Relaxed structures: PtCu6

Biaxial strain was applied to PtCu6 in the (0001) plane. Positive strain is tensile. Indices refer to the conventional cell of the ordered crystal (R-3m). On the cubic axes of the simpler crystal in which Cu and Pt aren't told apart, (0001) is of the type {111}. The atoms and the rest of the lattice relaxed, so that the only stress is the imposed one.

PtCu6 (R-3m), relaxed in PBEsol (VASP):
{"group": "R-3m", "cell": {"a": 2.603, "c": 43.326}, "sites": [["Cu", "6c", 0, 0, 0.1434], ["Cu", "6c", 0, 0, 0.2826], ["Cu", "6c", 0, 0, 0.4303], ["Pt", "3a", 0, 0, 0]]}

PtCu6 (R-3m), -1% biaxial strain in the (0001) plane, relaxed in r2SCAN (VASP):
{"group": "R-3m", "cell": {"a": 2.59, "c": 43.835}, "sites": [["Cu", "6c", 0, 0, 0.1434], ["Cu", "6c", 0, 0, 0.2825], ["Cu", "6c", 0, 0, 0.4303], ["Pt", "3a", 0, 0, 0]]}

PtCu6 (R-3m), -1% biaxial strain in the (0001) plane, relaxed in PBEsol (VASP):
{"group": "R-3m", "cell": {"a": 2.577, "c": 43.678}, "sites": [["Cu", "6c", 0, 0, 0.1434], ["Cu", "6c", 0, 0, 0.2827], ["Cu", "6c", 0, 0, 0.4302], ["Pt", "3a", 0, 0, 0]]}

PtCu6 (R-3m), -2% biaxial strain in the (0001) plane, relaxed in r2SCAN (VASP):
{"group": "R-3m", "cell": {"a": 2.564, "c": 44.195}, "sites": [["Cu", "6c", 0, 0, 0.1434], ["Cu", "6c", 0, 0, 0.2825], ["Cu", "6c", 0, 0, 0.4303], ["Pt", "3a", 0, 0, 0]]}

PtCu6 (R-3m), -2% biaxial strain in the (0001) plane, relaxed in PBEsol (VASP):
{"group": "R-3m", "cell": {"a": 2.551, "c": 44.024}, "sites": [["Cu", "6c", 0, 0, 0.1434], ["Cu", "6c", 0, 0, 0.2827], ["Cu", "6c", 0, 0, 0.4301], ["Pt", "3a", 0, 0, 0]]}

PtCu6 (R-3m), -3% biaxial strain in the (0001) plane, relaxed in r2SCAN (VASP):
{"group": "R-3m", "cell": {"a": 2.538, "c": 44.545}, "sites": [["Cu", "6c", 0, 0, 0.1434], ["Cu", "6c", 0, 0, 0.2824], ["Cu", "6c", 0, 0, 0.4303], ["Pt", "3a", 0, 0, 0]]}

PtCu6 (R-3m), -3% biaxial strain in the (0001) plane, relaxed in PBEsol (VASP):
{"group": "R-3m", "cell": {"a": 2.525, "c": 44.361}, "sites": [["Cu", "6c", 0, 0, 0.1434], ["Cu", "6c", 0, 0, 0.2827], ["Cu", "6c", 0, 0, 0.4301], ["Pt", "3a", 0, 0, 0]]}

PtCu6 (R-3m), -3% biaxial strain in the (0001) plane, other dimensions held, relaxed in r2SCAN (VASP):
{"group": "R-3m", "cell": {"a": 2.538, "c": 43.483}, "sites": [["Cu", "6c", 0, 0, 0.1435], ["Cu", "6c", 0, 0, 0.2823], ["Cu", "6c", 0, 0, 0.4304], ["Pt", "3a", 0, 0, 0]]}

PtCu6 (R-3m), -3% biaxial strain in the (0001) plane, other dimensions held, relaxed in PBEsol (VASP):
{"group": "R-3m", "cell": {"a": 2.525, "c": 43.326}, "sites": [["Cu", "6c", 0, 0, 0.1434], ["Cu", "6c", 0, 0, 0.2825], ["Cu", "6c", 0, 0, 0.4303], ["Pt", "3a", 0, 0, 0]]}
